Relaxed structures: Co2Fe7

In Co2Fe7, every Co atom was replaced by Mn, Pd or Pt. Each began in the structure of Co2Fe7, and the atoms and the lattice relaxed within its symmetry.

Co2Fe7 (P-31m), relaxed in r2SCAN (our DFT code) (doubtful: the cells may be in different spin or electronic states, so their differences needn't come from the stated change):
{"group": "P-31m", "cell": {"a": 4.176, "c": 5.909}, "sites": [["Co", "2c", "1/3", "2/3", 0], ["Fe", "1a", 0, 0, 0], ["Fe", "6k", 0, 0.3318, 0.3362]]}

Co2Fe7 (P-31m), relaxed in PBEsol (our DFT code) (doubtful: the cells may be in different spin or electronic states, so their differences needn't come from the stated change):
{"group": "P-31m", "cell": {"a": 4.169, "c": 5.898}, "sites": [["Co", "2c", "1/3", "2/3", 0], ["Fe", "1a", 0, 0, 0], ["Fe", "6k", 0, 0.3319, 0.3362]]}

Co2Fe7 (P-31m), relaxed in TM (VASP) (doubtful: the cells may be in different spin or electronic states, so their differences needn't come from the stated change):
{"group": "P-31m", "cell": {"a": 4.18, "c": 5.914}, "sites": [["Co", "2c", "1/3", "2/3", 0], ["Fe", "1a", 0, 0, 0], ["Fe", "6k", 0, 0.332, 0.3359]]}

Co2Fe7 (P-31m), relaxed in HSEsol (our DFT code) (doubtful: the cells may be in different spin or electronic states, so their differences needn't come from the stated change):
{"group": "P-31m", "cell": {"a": 4.119, "c": 5.831}, "sites": [["Co", "2c", "1/3", "2/3", 0], ["Fe", "1a", 0, 0, 0], ["Fe", "6k", 0, 0.3318, 0.3355]]}

Co2Fe7 (P-31m), relaxed in HSE06 (our DFT code) (doubtful: the cells may be in different spin or electronic states, so their differences needn't come from the stated change):
{"group": "P-31m", "cell": {"a": 4.179, "c": 5.983}, "sites": [["Co", "2c", "1/3", "2/3", 0], ["Fe", "1a", 0, 0, 0], ["Fe", "6k", 0, 0.3334, 0.33]]}

Mn2Fe7 (P-31m), not the ground state, relaxed in PBEsol (our DFT code) (doubtful):
{"group": "P-31m", "cell": {"a": 4.184, "c": 5.919}, "sites": [["Fe", "1a", 0, 0, 0], ["Fe", "6k", 0, 0.3333, 0.3326], ["Mn", "2c", "1/3", "2/3", 0]]}

Mn2Fe7 (P-31m), not the ground state, relaxed in TM (VASP) (doubtful):
{"group": "P-31m", "cell": {"a": 4.199, "c": 5.934}, "sites": [["Fe", "1a", 0, 0, 0], ["Fe", "6k", 0, 0.3331, 0.3328], ["Mn", "2c", "1/3", "2/3", 0]]}

Mn2Fe7 (P-31m), not the ground state, relaxed in HSEsol (our DFT code) (doubtful):
{"group": "P-31m", "cell": {"a": 4.126, "c": 5.83}, "sites": [["Fe", "1a", 0, 0, 0], ["Fe", "6k", 0, 0.3309, 0.3311], ["Mn", "2c", "1/3", "2/3", 0]]}

Pd2Fe7 (P-31m), spin-polarized, unstable to distortion according to a learned potential, relaxed in PBEsol (our DFT code) (doubtful: the cells may be in different spin or electronic states, so their differences needn't come from the stated change):
{"group": "P-31m", "cell": {"a": 4.519, "c": 6.264}, "sites": [["Fe", "1a", 0, 0, 0], ["Fe", "6k", 0, 0.331, 0.3376], ["Pd", "2c", "1/3", "2/3", 0]]}

Pd2Fe7 (P-31m), spin-polarized, unstable to distortion according to a learned potential, relaxed in TM (VASP) (doubtful: the cells may be in different spin or electronic states, so their differences needn't come from the stated change):
{"group": "P-31m", "cell": {"a": 4.63, "c": 6.094}, "sites": [["Fe", "1a", 0, 0, 0], ["Fe", "6k", 0, 0.3301, 0.3427], ["Pd", "2c", "1/3", "2/3", 0]]}

Pd2Fe7 (P-31m), spin-polarized, unstable to distortion according to a learned potential, relaxed in HSEsol (our DFT code) (doubtful: the cells may be in different spin or electronic states, so their differences needn't come from the stated change):
{"group": "P-31m", "cell": {"a": 4.673, "c": 6.144}, "sites": [["Fe", "1a", 0, 0, 0], ["Fe", "6k", 0, 0.33, 0.3382], ["Pd", "2c", "1/3", "2/3", 0]]}

Pt2Fe7 (P-31m), spin-polarized, unstable to distortion according to a learned potential, relaxed in PBEsol (our DFT code) (doubtful: the cells may be in different spin or electronic states, so their differences needn't come from the stated change):
{"group": "P-31m", "cell": {"a": 4.589, "c": 6.167}, "sites": [["Fe", "1a", 0, 0, 0], ["Fe", "6k", 0, 0.3301, 0.3406], ["Pt", "2c", "1/3", "2/3", 0]]}

Pt2Fe7 (P-31m), spin-polarized, unstable to distortion according to a learned potential, relaxed in TM (VASP) (doubtful: the cells may be in different spin or electronic states, so their differences needn't come from the stated change):
{"group": "P-31m", "cell": {"a": 4.642, "c": 6.097}, "sites": [["Fe", "1a", 0, 0, 0], ["Fe", "6k", 0, 0.3302, 0.3429], ["Pt", "2c", "1/3", "2/3", 0]]}

Pt2Fe7 (P-31m), spin-polarized, unstable to distortion according to a learned potential, relaxed in HSEsol (our DFT code) (doubtful: the cells may be in different spin or electronic states, so their differences needn't come from the stated change):
{"group": "P-31m", "cell": {"a": 4.698, "c": 6.125}, "sites": [["Fe", "1a", 0, 0, 0], ["Fe", "6k", 0, 0.3298, 0.3384], ["Pt", "2c", "1/3", "2/3", 0]]}

Pt2Fe7 (P-31m), spin-polarized, unstable to distortion according to a learned potential, relaxed in HSE06 (our DFT code) (doubtful: the cells may be in different spin or electronic states, so their differences needn't come from the stated change):
{"group": "P-31m", "cell": {"a": 4.762, "c": 6.184}, "sites": [["Fe", "1a", 0, 0, 0], ["Fe", "6k", 0, 0.3304, 0.3376], ["Pt", "2c", "1/3", "2/3", 0]]}

Pd2Fe7 (P-31m), held on the lattice of Co2Fe7, spin-polarized, relaxed in r2SCAN (our DFT code) (doubtful: the cells may be in different spin or electronic states, so their differences needn't come from the stated change):
{"group": "P-31m", "cell": {"a": 4.176, "c": 5.909}, "sites": [["Fe", "1a", 0, 0, 0], ["Fe", "6k", 0, 0.3316, 0.3375], ["Pd", "2c", "1/3", "2/3", 0]]}

Pd2Fe7 (P-31m), held on the lattice of Co2Fe7, spin-polarized, relaxed in PBEsol (our DFT code) (doubtful: the cells may be in different spin or electronic states, so their differences needn't come from the stated change):
{"group": "P-31m", "cell": {"a": 4.169, "c": 5.899}, "sites": [["Fe", "1a", 0, 0, 0], ["Fe", "6k", 0, 0.3262, 0.3475], ["Pd", "2c", "1/3", "2/3", 0]]}

Pd2Fe7 (P-31m), held on the lattice of Co2Fe7, spin-polarized, relaxed in TM (VASP) (doubtful):
{"group": "P-31m", "cell": {"a": 4.18, "c": 5.915}, "sites": [["Fe", "1a", 0, 0, 0], ["Fe", "6k", 0, 0.3292, 0.3464], ["Pd", "2c", "1/3", "2/3", 0]]}

Pd2Fe7 (P-31m), held on the lattice of Co2Fe7, spin-polarized, relaxed in HSEsol (our DFT code) (doubtful: the cells may be in different spin or electronic states, so their differences needn't come from the stated change):
{"group": "P-31m", "cell": {"a": 4.119, "c": 5.828}, "sites": [["Fe", "1a", 0, 0, 0], ["Fe", "6k", 0, 0.3322, 0.3373], ["Pd", "2c", "1/3", "2/3", 0]]}
